Relaxed structures: Cu3PS4

In Cu3PS4, one P atom in 8 was replaced by Si or Sb. All runs used one cell of 64 atoms, in which the atoms and the lattice relaxed.

Cu3PS4 (Pmn21), relaxed in r2SCAN (our DFT code):
{"group": "Pmn2_1", "cell": {"a": 7.22, "b": 6.291, "c": 6.038}, "sites": [["Cu", "2a", 0, 0.6514, 0.5026], ["Cu", "4b", 0.2469, 0.8247, 0.0105], ["P", "2a", 0, 0.3256, 0.0001], ["S", "2a", 0, 0.321, 0.3448], ["S", "2a", 0, 0.6354, 0.8796], ["S", "4b", 0.2372, 0.168, 0.8846]]}

Cu3PS4 (Pmn21), relaxed in r2SCAN+rVV10 (our DFT code):
{"group": "Pmn2_1", "cell": {"a": 7.184, "b": 6.262, "c": 6.018}, "sites": [["Cu", "2a", 0, 0.848, 0.0026], ["Cu", "4b", 0.2468, 0.6754, 0.5109], ["P", "2a", 0, 0.1744, 0.5001], ["S", "2a", 0, 0.1786, 0.8454], ["S", "2a", 0, 0.8637, 0.3789], ["S", "4b", 0.238, 0.3327, 0.3843]]}

Cu3PS4 (Pmn21), relaxed in HSE06 (VASP):
{"group": "Pmn2_1", "cell": {"a": 7.281, "b": 6.342, "c": 6.077}, "sites": [["Cu", "2a", 0, 0.8528, 0.0009], ["Cu", "4b", 0.2462, 0.6773, 0.5107], ["P", "2a", 0, 0.1762, 0.4996], ["S", "2a", 0, 0.182, 0.8385], ["S", "2a", 0, 0.8725, 0.3817], ["S", "4b", 0.2321, 0.3301, 0.3876]]}

Si substituting for P in Cu3PS4 (Pmn21), 1 in 8, relaxed in r2SCAN (our DFT code):
64
Lattice="-7.2183 -6.2953 -6.0484 7.2183 6.2952 -6.0484 7.2183 -6.2952 6.0484" pbc="T T T"
S 0 -0.905 -9.81
Cu 3.608 0.952 -9.052
Cu -1.79 -2.052 -9.011
Cu 1.79 -2.052 -9.011
S 0 -5.169 -6.994
S -3.609 -5.441 -6.779
S 3.609 -5.441 -6.779
S -1.895 -2.087 -6.75
S 1.895 -2.087 -6.75
S 5.32 -2.081 -6.754
S 3.602 0.862 -6.778
S 5.314 4.203 -6.756
P 3.606 -1.092 -6.051
Cu -1.828 -4.249 -5.991
Cu 1.828 -4.249 -5.991
Cu 5.386 -4.242 -5.992
Cu 0 -0.946 -6.018
Cu 7.218 -0.949 -6.022
Cu 5.39 2.043 -5.989
Cu 7.218 5.33 -6.026
S -3.609 -7.422 -3.964
S 3.609 -7.422 -3.964
S 3.603 -1.115 -3.97
S 0 -7.147 -3.758
S -1.713 -4.21 -3.727
S 1.713 -4.21 -3.727
S 5.464 -4.19 -3.735
S 8.973 -4.19 -3.735
S 0 -0.858 -3.738
S 7.218 -0.87 -3.743
S 5.504 2.078 -3.727
S 8.933 2.078 -3.727
Cu -1.782 -8.33 -2.964
Cu 1.782 -8.33 -2.964
Cu 3.61 -5.343 -3.004
P 0 -5.191 -3.03
Si 7.218 -5.196 -3.025
Cu -1.79 -2.049 -2.968
Cu 1.79 -2.049 -2.968
Cu 5.427 -2.045 -2.962
Cu 9.01 -2.045 -2.962
Cu 3.609 0.95 -3.002
Cu 10.828 0.95 -3.002
P 7.218 1.09 -3.032
S 0 -11.469 -0.921
S 0 -5.167 -0.944
S 7.218 -5.163 -0.891
S 1.898 -8.376 -0.705
S 3.616 -5.434 -0.729
S 1.904 -2.092 -0.708
S 5.321 -2.096 -0.7
S 9.115 -2.096 -0.7
P 3.612 -7.388 -0.003
P 3.613 -1.1 0
P 10.824 -1.1 0
Cu 7.218 -0.954 0.012
Cu 1.832 -10.538 0.057
Cu 1.829 -4.252 0.059
Cu 5.397 -4.248 0.081
Cu 9.04 -4.248 0.081
S 3.615 -7.411 2.078
S 5.505 -4.202 2.343
S 8.932 -4.202 2.342
P 7.218 -5.198 3.043

Sb substituting for P in Cu3PS4 (Pmn21), 1 in 8, relaxed in r2SCAN (our DFT code):
64
Lattice="-7.2595 -6.3285 -6.0664 7.2595 6.3251 -6.0629 7.2595 -6.3251 6.0629" pbc="T T T"
S 0 -1.153 -9.912
Cu -1.845 -2.146 -9.038
Cu 1.845 -2.146 -9.038
S 0 -5.202 -7.027
S -3.618 -5.481 -6.8
S 3.618 -5.481 -6.8
S -1.909 -2.107 -6.772
S 1.909 -2.107 -6.772
S 5.346 -2.063 -6.78
S 3.61 0.864 -6.803
S 5.323 4.206 -6.78
Cu 5.396 -4.238 -6.055
P 3.62 -1.092 -6.078
Cu -1.83 -4.277 -6.02
Cu 1.83 -4.277 -6.02
Cu 0 -1.012 -5.98
Cu 7.259 -0.941 -6.043
Cu 5.416 2.038 -6.021
S -3.634 -7.456 -3.981
S 3.634 -7.456 -3.981
S 3.587 -1.098 -3.997
S 0 -7.171 -3.777
S -1.699 -4.224 -3.752
S 1.699 -4.224 -3.752
S 5.313 -4.11 -3.806
S 9.206 -4.11 -3.806
S 7.259 -0.887 -3.754
S 5.531 2.037 -3.756
S 8.988 2.037 -3.756
S 0 -0.853 -3.698
Cu -1.789 -8.34 -2.977
Cu 1.789 -8.34 -2.977
Cu -3.563 -5.37 -3.022
Cu 3.563 -5.37 -3.022
Sb 7.259 -5.251 -3.017
P 0 -5.218 -3.046
Cu -1.801 -2.071 -2.977
Cu 1.801 -2.071 -2.977
Cu 5.419 -1.992 -2.97
Cu 9.1 -1.992 -2.97
Cu 3.626 0.953 -3.006
Cu 10.893 0.953 -3.006
P 7.259 1.076 -3.046
S 0 -5.187 -0.959
S 0 -11.527 -0.901
S 1.914 -8.388 -0.718
S 3.649 -5.461 -0.74
S 1.937 -2.119 -0.717
S 5.349 -2.095 -0.697
S 9.17 -2.095 -0.697
S 7.259 -5.191 -0.644
Cu 1.863 -10.563 0.008
P 3.64 -7.417 -0.015
Cu 1.843 -4.287 0.042
P 3.631 -1.104 -0.003
P 10.887 -1.104 -0.003
Cu 0 -1.002 -0.039
Cu 7.259 -0.955 0.005
Cu 5.385 -4.233 0.145
Cu 9.134 -4.233 0.145
S 3.673 -7.424 2.066
S 5.536 -4.204 2.401
S 8.983 -4.204 2.401
P 7.259 -5.214 3.067

Sb substituting for P in Cu3PS4 (Pmn21), 1 in 8, relaxed in PBEsol (our DFT code):
64
Lattice="-7.2026 -6.2704 -6.0144 7.2026 6.2705 -6.0145 7.2026 -6.2705 6.0145" pbc="T T T"
S 0 -1.173 -9.843
Cu -1.83 -2.124 -8.96
Cu 1.83 -2.124 -8.96
S 0 -5.155 -6.942
S -3.592 -5.406 -6.752
S 3.592 -5.406 -6.752
S 3.58 0.881 -6.757
S -1.873 -2.098 -6.718
S 1.873 -2.098 -6.718
S 5.327 -2.051 -6.729
S 5.302 4.159 -6.729
Cu -1.818 -4.241 -5.969
Cu 1.818 -4.241 -5.969
Cu 5.355 -4.199 -6.006
P 3.592 -1.079 -6.028
Cu 7.203 -0.932 -5.995
Cu 5.37 2.018 -5.972
Cu 0 -1.005 -5.937
S -3.608 -7.387 -3.92
S 3.608 -7.387 -3.92
S 3.557 -1.09 -3.94
S 0 -7.13 -3.756
S 5.246 -4.055 -3.782
S 9.159 -4.055 -3.782
S -1.706 -4.177 -3.725
S 1.706 -4.177 -3.725
S 0 -0.87 -3.679
S 7.203 -0.9 -3.733
S 5.466 2.028 -3.731
S 8.939 2.028 -3.731
Cu -3.537 -5.321 -2.998
Cu 3.537 -5.321 -2.998
P 0 -5.172 -3.019
Sb 7.203 -5.207 -2.994
Cu -1.783 -2.053 -2.95
Cu 1.783 -2.053 -2.95
Cu 3.596 0.946 -2.985
Cu 10.809 0.946 -2.985
P 7.203 1.066 -3.02
Cu -1.775 -8.26 -2.95
Cu 1.775 -8.26 -2.95
Cu 5.379 -1.968 -2.942
Cu 9.026 -1.968 -2.942
S 0 -11.427 -0.868
S 0 -5.142 -0.924
S 1.876 -8.321 -0.714
S 3.622 -5.389 -0.743
S 1.9 -2.111 -0.715
S 5.327 -2.085 -0.696
S 9.078 -2.085 -0.696
S 7.203 -5.145 -0.609
Cu 1.847 -10.469 0.008
P 3.611 -7.349 -0.014
Cu 1.832 -4.252 0.042
P 3.602 -1.091 -0.002
P 10.803 -1.091 -0.002
Cu 0 -0.995 -0.045
Cu 7.203 -0.948 0.001
Cu 5.338 -4.193 0.144
Cu 9.067 -4.193 0.144
S 3.645 -7.361 2.075
S 5.47 -4.155 2.378
S 8.935 -4.155 2.378
P 7.203 -5.169 3.041

Sb substituting for P in Cu3PS4 (Pmn21), 1 in 8, relaxed in r2SCAN+rVV10 (our DFT code):
64
Lattice="-7.2285 -6.2923 -6.0422 7.2285 6.2928 -6.0428 7.2285 -6.2928 6.0428" pbc="T T T"
S 0 -1.152 -9.881
Cu -1.839 -2.131 -8.999
Cu 1.839 -2.131 -8.999
S 0 -5.172 -6.996
S -3.603 -5.445 -6.779
S 3.603 -5.445 -6.779
S 5.329 -2.051 -6.756
S 3.595 0.866 -6.784
S 5.306 4.183 -6.758
S -1.895 -2.096 -6.746
S 1.895 -2.096 -6.746
P 3.605 -1.083 -6.055
Cu -1.824 -4.255 -5.995
Cu 1.824 -4.255 -5.995
Cu 5.374 -4.214 -6.032
Cu 0 -1.011 -5.958
Cu 7.228 -0.937 -6.021
Cu 5.392 2.027 -5.998
S -3.62 -7.415 -3.96
S 3.62 -7.415 -3.96
S 3.572 -1.092 -3.979
S 0 -7.135 -3.767
S 5.283 -4.081 -3.795
S 9.174 -4.081 -3.795
S -1.697 -4.198 -3.739
S 1.697 -4.198 -3.739
S 0 -0.853 -3.688
S 7.228 -0.885 -3.745
S 5.502 2.029 -3.745
S 8.955 2.029 -3.745
Cu -1.78 -8.29 -2.961
Cu 1.78 -8.29 -2.961
Cu -3.547 -5.34 -3.009
Cu 3.547 -5.34 -3.009
P 0 -5.187 -3.033
Sb 7.228 -5.221 -3.005
Cu -1.793 -2.059 -2.963
Cu 1.793 -2.059 -2.963
Cu 5.397 -1.975 -2.954
Cu 9.06 -1.975 -2.954
Cu 3.61 0.952 -2.996
Cu 10.847 0.952 -2.996
P 7.228 1.072 -3.034
S 0 -5.159 -0.95
S 0 -11.465 -0.891
S 1.899 -8.344 -0.713
S 3.634 -5.427 -0.742
S 1.923 -2.11 -0.715
S 5.331 -2.086 -0.695
S 9.125 -2.086 -0.695
S 7.228 -5.163 -0.633
Cu 1.855 -10.507 0.011
P 3.624 -7.376 -0.013
Cu 1.836 -4.266 0.045
P 3.616 -1.097 -0.002
P 10.841 -1.097 -0.002
Cu 0 -1 -0.043
Cu 7.228 -0.953 0.004
Cu 5.358 -4.209 0.148
Cu 9.099 -4.209 0.148
S 3.657 -7.385 2.064
S 5.506 -4.178 2.393
S 8.951 -4.178 2.393
P 7.228 -5.186 3.058

Sb substituting for P in Cu3PS4 (Pmn21), 1 in 8, relaxed in HSE06 (VASP):
64
Lattice="-7.3231 -6.3728 -6.1026 7.3231 6.3738 -6.1036 7.3231 -6.3738 6.1036" pbc="T T T"
S 0 -1.104 -9.961
Cu -1.856 -2.147 -9.094
Cu 1.856 -2.147 -9.094
S 0 -5.217 -7.106
S -3.65 -5.572 -6.832
S 3.65 -5.572 -6.832
S -1.962 -2.106 -6.797
S 1.962 -2.106 -6.797
S 5.353 -2.063 -6.804
S 3.64 0.822 -6.838
S 5.331 4.253 -6.806
Cu -1.855 -4.321 -6.056
Cu 1.855 -4.321 -6.056
Cu 5.436 -4.28 -6.095
P 3.65 -1.105 -6.118
Cu 7.323 -0.918 -6.09
Cu 5.456 2.042 -6.062
Cu 0 -0.99 -6.029
S 3.621 -1.129 -4.059
S -3.666 -7.528 -4.039
S 3.666 -7.528 -4.039
S 0 -7.169 -3.783
S -1.681 -4.267 -3.757
S 1.681 -4.267 -3.757
S 5.396 -4.155 -3.811
S 9.25 -4.155 -3.811
S 7.323 -0.838 -3.763
S 5.618 2.041 -3.765
S 9.028 2.041 -3.765
S 0 -0.806 -3.707
Cu -3.593 -5.43 -3.053
Cu 3.593 -5.43 -3.053
P 0 -5.241 -3.064
P 7.323 1.097 -3.065
Cu -1.8 -8.386 -2.992
Cu 1.8 -8.386 -2.992
Sb 7.323 -5.278 -3.038
Cu -1.811 -2.074 -2.994
Cu 1.811 -2.074 -2.994
Cu 5.474 -1.993 -2.987
Cu 9.172 -1.993 -2.987
Cu 3.661 0.932 -3.037
Cu 10.986 0.932 -3.037
S 0 -5.205 -1
S 0 -11.594 -0.94
S 1.97 -8.437 -0.7
S 3.683 -5.552 -0.734
S 7.323 -5.209 -0.69
S 1.992 -2.121 -0.702
S 5.36 -2.098 -0.681
S 9.286 -2.098 -0.681
Cu 0 -0.984 -0.051
Cu 1.887 -10.654 0.009
P 3.673 -7.479 -0.014
Cu 1.867 -4.332 0.042
P 3.665 -1.122 -0.002
P 10.981 -1.122 -0.002
Cu 7.323 -0.933 -0.002
Cu 5.424 -4.276 0.149
Cu 9.222 -4.276 0.149
S 3.702 -7.503 2.045
S 5.62 -4.25 2.438
S 9.027 -4.25 2.438
P 7.323 -5.241 3.09
